Relaxed structures: HfNb2P

Films of HfNb2P with (010) faces were cut to different thicknesses. Each has the bulk's composition, and bare surfaces. Indices refer to the conventional cell of the ordered crystal (Cmcm). The in-plane lattice was held at the bulk's, and all atoms relaxed.

The (010) surface of HfNb2P (Cmcm), 4.9 Å film, relaxed in r2SCAN:
8
Lattice="8.0153 0 0 0 3.51 0 0 0 17.0659" pbc="T T F"
Hf 2.004 0 6.722
Nb 4.325 1.755 7.579
Nb 7.698 1.755 7.579
P 6.011 0 8.361
P 2.004 1.755 8.705
Nb 0.317 0 9.487
Nb 3.691 0 9.487
Hf 6.011 1.755 10.344

The (010) surface of HfNb2P (Cmcm), 4.9 Å film, relaxed in PBEsol:
8
Lattice="7.9501 0 0 0 3.4839 0 0 0 17.0659" pbc="T T F"
Hf 1.988 0 6.746
Nb 4.292 1.742 7.579
Nb 7.633 1.742 7.579
P 5.963 0 8.361
P 1.988 1.742 8.705
Nb 0.317 0 9.487
Nb 3.658 0 9.487
Hf 5.963 1.742 10.32

The (010) surface of HfNb2P (Cmcm), 9.8 Å film, relaxed in r2SCAN:
16
Lattice="8.0153 0 0 0 3.51 0 0 0 21.9734" pbc="T T F"
Hf 2.004 0 6.655
Nb 4.342 1.755 7.539
Nb 7.68 1.755 7.539
P 6.011 0 8.407
P 2.004 1.755 8.592
Nb 0.423 0 9.487
Nb 3.585 0 9.487
Hf 6.011 1.755 10.529
Hf 2.004 1.755 11.444
Nb 4.43 0 12.486
Nb 7.593 0 12.486
P 6.011 1.755 13.381
P 2.004 0 13.566
Nb 0.335 1.755 14.434
Nb 3.673 1.755 14.434
Hf 6.011 0 15.319

The (010) surface of HfNb2P (Cmcm), 9.8 Å film, relaxed in PBEsol:
16
Lattice="7.9501 0 0 0 3.4839 0 0 0 21.9734" pbc="T T F"
Hf 1.988 0 6.695
Nb 4.319 1.742 7.562
Nb 7.606 1.742 7.562
P 5.963 0 8.443
P 1.988 1.742 8.612
Nb 0.418 0 9.507
Nb 3.557 0 9.507
Hf 5.963 1.742 10.537
Hf 1.988 1.742 11.437
Nb 4.393 0 12.466
Nb 7.532 0 12.466
P 5.963 1.742 13.361
P 1.988 0 13.53
Nb 0.344 1.742 14.412
Nb 3.631 1.742 14.412
Hf 5.963 0 15.279

The (010) surface of HfNb2P (Cmcm), 14.7 Å film, relaxed in r2SCAN:
24
Lattice="8.0153 0 0 0 3.51 0 0 0 26.8809" pbc="T T F"
Hf 2.004 0 6.628
Nb 4.337 1.755 7.511
Nb 7.686 1.755 7.511
P 6.011 0 8.369
P 2.004 1.755 8.564
Nb 0.423 0 9.461
Nb 3.585 0 9.461
Hf 6.011 1.755 10.524
Hf 2.004 1.755 11.4
Nb 4.433 0 12.447
Nb 7.59 0 12.447
P 6.011 1.755 13.388
P 2.004 0 13.492
Nb 0.425 1.755 14.434
Nb 3.582 1.755 14.434
Hf 6.011 0 15.481
Hf 2.004 0 16.357
Nb 4.43 1.755 17.42
Nb 7.592 1.755 17.42
P 6.011 0 18.317
P 2.004 1.755 18.512
Nb 0.33 0 19.37
Nb 3.678 0 19.37
Hf 6.011 1.755 20.253

The (010) surface of HfNb2P (Cmcm), 14.7 Å film, relaxed in PBEsol:
24
Lattice="7.9501 0 0 0 3.4839 0 0 0 26.8809" pbc="T T F"
Hf 1.988 0 6.689
Nb 4.316 1.742 7.556
Nb 7.609 1.742 7.556
P 5.963 0 8.432
P 1.988 1.742 8.604
Nb 0.419 0 9.506
Nb 3.556 0 9.506
Hf 5.963 1.742 10.546
Hf 1.988 1.742 11.418
Nb 4.397 0 12.45
Nb 7.528 0 12.45
P 5.963 1.742 13.388
P 1.988 0 13.493
Nb 0.422 1.742 14.431
Nb 3.553 1.742 14.431
Hf 5.963 0 15.463
Hf 1.988 0 16.335
Nb 4.395 1.742 17.375
Nb 7.531 1.742 17.375
P 5.963 0 18.277
P 1.988 1.742 18.449
Nb 0.341 0 19.325
Nb 3.634 0 19.325
Hf 5.963 1.742 20.192
